Relaxed structures: SrSnS3

Hydrostatic pressure was applied to SrSnS3. The atoms and the lattice relaxed at each pressure.

SrSnS3 (R3m), unstable to distortion according to a learned potential, relaxed in PBE (GPAW):
{"group": "R3m", "cell": {"a": 4.074, "c": 25.75}, "sites": [["S", "3a", 0, 0, 0.2119], ["S", "3a", 0, 0, 0.7991], ["S", "3a", 0, 0, 0.9902], ["Sn", "3a", 0, 0, 0.5934], ["Sr", "3a", 0, 0, 0.4054]]}

SrSnS3 (R3m), at 1 GPa, relaxed in PBE (GPAW):
{"group": "R3m", "cell": {"a": 4.051, "c": 25.527}, "sites": [["S", "3a", 0, 0, 0.0095], ["S", "3a", 0, 0, 0.2003], ["S", "3a", 0, 0, 0.7886], ["Sn", "3a", 0, 0, 0.4068], ["Sr", "3a", 0, 0, 0.5948]]}

SrSnS3 (R3m), at 2 GPa, relaxed in PBE (GPAW):
{"group": "R3m", "cell": {"a": 4.029, "c": 25.337}, "sites": [["S", "3a", 0, 0, 0.211], ["S", "3a", 0, 0, 0.8002], ["S", "3a", 0, 0, 0.9907], ["Sn", "3a", 0, 0, 0.593], ["Sr", "3a", 0, 0, 0.405]]}

SrSnS3 (R3m), at 3 GPa, relaxed in PBE (GPAW):
{"group": "R3m", "cell": {"a": 4.008, "c": 25.172}, "sites": [["S", "3a", 0, 0, 0.2107], ["S", "3a", 0, 0, 0.8006], ["S", "3a", 0, 0, 0.9909], ["Sn", "3a", 0, 0, 0.5929], ["Sr", "3a", 0, 0, 0.4049]]}
